Relaxed structures: ScIn2N3

Biaxial strain was applied to ScIn2N3 in the (0001) plane. Positive strain is tensile. Indices refer to the conventional cell of the ordered crystal (P-3m1). On the cubic axes of the simpler crystal in which Sc and In aren't told apart, (0001) is of the type {111}. The atoms and the rest of the lattice relaxed, so that the only stress is the imposed one.

ScIn2N3 (P-3m1), relaxed in r2SCAN (VASP):
{"group": "P-3m1", "cell": {"a": 3.275, "c": 7.924}, "sites": [["In", "2d", "1/3", "2/3", 0.1709], ["N", "1a", 0, 0, 0], ["N", "2d", "1/3", "2/3", 0.6574], ["Sc", "1b", 0, 0, 0.5]]}

ScIn2N3 (P-3m1), relaxed in SOGGA (VASP):
{"group": "P-3m1", "cell": {"a": 3.255, "c": 7.858}, "sites": [["In", "2d", "1/3", "2/3", 0.1716], ["N", "1a", 0, 0, 0], ["N", "2d", "1/3", "2/3", 0.656], ["Sc", "1b", 0, 0, 0.5]]}

ScIn2N3 (P-3m1), relaxed in MS2 (VASP):
{"group": "P-3m1", "cell": {"a": 3.272, "c": 7.904}, "sites": [["In", "2d", "1/3", "2/3", 0.1706], ["N", "1a", 0, 0, 0], ["N", "2d", "1/3", "2/3", 0.6571], ["Sc", "1b", 0, 0, 0.5]]}

ScIn2N3 (P-3m1), -0.5% biaxial strain in the (0001) plane, relaxed in r2SCAN (VASP):
{"group": "P-3m1", "cell": {"a": 3.259, "c": 7.945}, "sites": [["In", "2d", "1/3", "2/3", 0.1709], ["N", "1a", 0, 0, 0], ["N", "2d", "1/3", "2/3", 0.6574], ["Sc", "1b", 0, 0, 0.5]]}

ScIn2N3 (P-3m1), -0.5% biaxial strain in the (0001) plane, relaxed in PBEsol (VASP):
{"group": "P-3m1", "cell": {"a": 3.247, "c": 7.9}, "sites": [["In", "2d", "1/3", "2/3", 0.1716], ["N", "1a", 0, 0, 0], ["N", "2d", "1/3", "2/3", 0.6559], ["Sc", "1b", 0, 0, 0.5]]}

ScIn2N3 (P-3m1), -0.5% biaxial strain in the (0001) plane, relaxed in SOGGA (VASP):
{"group": "P-3m1", "cell": {"a": 3.239, "c": 7.881}, "sites": [["In", "2d", "1/3", "2/3", 0.1716], ["N", "1a", 0, 0, 0], ["N", "2d", "1/3", "2/3", 0.656], ["Sc", "1b", 0, 0, 0.5]]}

ScIn2N3 (P-3m1), -0.5% biaxial strain in the (0001) plane, relaxed in MS2 (VASP):
{"group": "P-3m1", "cell": {"a": 3.256, "c": 7.927}, "sites": [["In", "2d", "1/3", "2/3", 0.1707], ["N", "1a", 0, 0, 0], ["N", "2d", "1/3", "2/3", 0.6571], ["Sc", "1b", 0, 0, 0.5]]}

ScIn2N3 (P-3m1), -1% biaxial strain in the (0001) plane, relaxed in r2SCAN (VASP):
{"group": "P-3m1", "cell": {"a": 3.242, "c": 7.966}, "sites": [["In", "2d", "1/3", "2/3", 0.1709], ["N", "1a", 0, 0, 0], ["N", "2d", "1/3", "2/3", 0.6575], ["Sc", "1b", 0, 0, 0.5]]}

ScIn2N3 (P-3m1), -1% biaxial strain in the (0001) plane, relaxed in PBEsol (VASP):
{"group": "P-3m1", "cell": {"a": 3.23, "c": 7.923}, "sites": [["In", "2d", "1/3", "2/3", 0.1716], ["N", "1a", 0, 0, 0], ["N", "2d", "1/3", "2/3", 0.656], ["Sc", "1b", 0, 0, 0.5]]}

ScIn2N3 (P-3m1), -1% biaxial strain in the (0001) plane, relaxed in SOGGA (VASP):
{"group": "P-3m1", "cell": {"a": 3.223, "c": 7.904}, "sites": [["In", "2d", "1/3", "2/3", 0.1715], ["N", "1a", 0, 0, 0], ["N", "2d", "1/3", "2/3", 0.6561], ["Sc", "1b", 0, 0, 0.5]]}

ScIn2N3 (P-3m1), -1% biaxial strain in the (0001) plane, relaxed in MS2 (VASP):
{"group": "P-3m1", "cell": {"a": 3.239, "c": 7.951}, "sites": [["In", "2d", "1/3", "2/3", 0.1708], ["N", "1a", 0, 0, 0], ["N", "2d", "1/3", "2/3", 0.6572], ["Sc", "1b", 0, 0, 0.5]]}

ScIn2N3 (P-3m1), -1.5% biaxial strain in the (0001) plane, relaxed in r2SCAN (VASP):
{"group": "P-3m1", "cell": {"a": 3.226, "c": 7.987}, "sites": [["In", "2d", "1/3", "2/3", 0.1708], ["N", "1a", 0, 0, 0], ["N", "2d", "1/3", "2/3", 0.6575], ["Sc", "1b", 0, 0, 0.5]]}

ScIn2N3 (P-3m1), -1.5% biaxial strain in the (0001) plane, relaxed in PBEsol (VASP):
{"group": "P-3m1", "cell": {"a": 3.214, "c": 7.945}, "sites": [["In", "2d", "1/3", "2/3", 0.1716], ["N", "1a", 0, 0, 0], ["N", "2d", "1/3", "2/3", 0.656], ["Sc", "1b", 0, 0, 0.5]]}

ScIn2N3 (P-3m1), -1.5% biaxial strain in the (0001) plane, relaxed in SOGGA (VASP):
{"group": "P-3m1", "cell": {"a": 3.206, "c": 7.927}, "sites": [["In", "2d", "1/3", "2/3", 0.1715], ["N", "1a", 0, 0, 0], ["N", "2d", "1/3", "2/3", 0.6561], ["Sc", "1b", 0, 0, 0.5]]}

ScIn2N3 (P-3m1), -1.5% biaxial strain in the (0001) plane, relaxed in MS2 (VASP):
{"group": "P-3m1", "cell": {"a": 3.223, "c": 7.974}, "sites": [["In", "2d", "1/3", "2/3", 0.1708], ["N", "1a", 0, 0, 0], ["N", "2d", "1/3", "2/3", 0.6572], ["Sc", "1b", 0, 0, 0.5]]}

ScIn2N3 (P-3m1), -1.5% biaxial strain in the (0001) plane, other dimensions held, relaxed in r2SCAN (VASP):
{"group": "P-3m1", "cell": {"a": 3.226, "c": 7.924}, "sites": [["In", "2d", "1/3", "2/3", 0.1709], ["N", "1a", 0, 0, 0], ["N", "2d", "1/3", "2/3", 0.6575], ["Sc", "1b", 0, 0, 0.5]]}

ScIn2N3 (P-3m1), -1.5% biaxial strain in the (0001) plane, other dimensions held, relaxed in PBEsol (VASP):
{"group": "P-3m1", "cell": {"a": 3.214, "c": 7.878}, "sites": [["In", "2d", "1/3", "2/3", 0.1716], ["N", "1a", 0, 0, 0], ["N", "2d", "1/3", "2/3", 0.656], ["Sc", "1b", 0, 0, 0.5]]}

ScIn2N3 (P-3m1), -1.5% biaxial strain in the (0001) plane, other dimensions held, relaxed in SOGGA (VASP):
{"group": "P-3m1", "cell": {"a": 3.206, "c": 7.858}, "sites": [["In", "2d", "1/3", "2/3", 0.1716], ["N", "1a", 0, 0, 0], ["N", "2d", "1/3", "2/3", 0.6561], ["Sc", "1b", 0, 0, 0.5]]}

ScIn2N3 (P-3m1), -1.5% biaxial strain in the (0001) plane, other dimensions held, relaxed in MS2 (VASP):
{"group": "P-3m1", "cell": {"a": 3.223, "c": 7.904}, "sites": [["In", "2d", "1/3", "2/3", 0.1706], ["N", "1a", 0, 0, 0], ["N", "2d", "1/3", "2/3", 0.6573], ["Sc", "1b", 0, 0, 0.5]]}
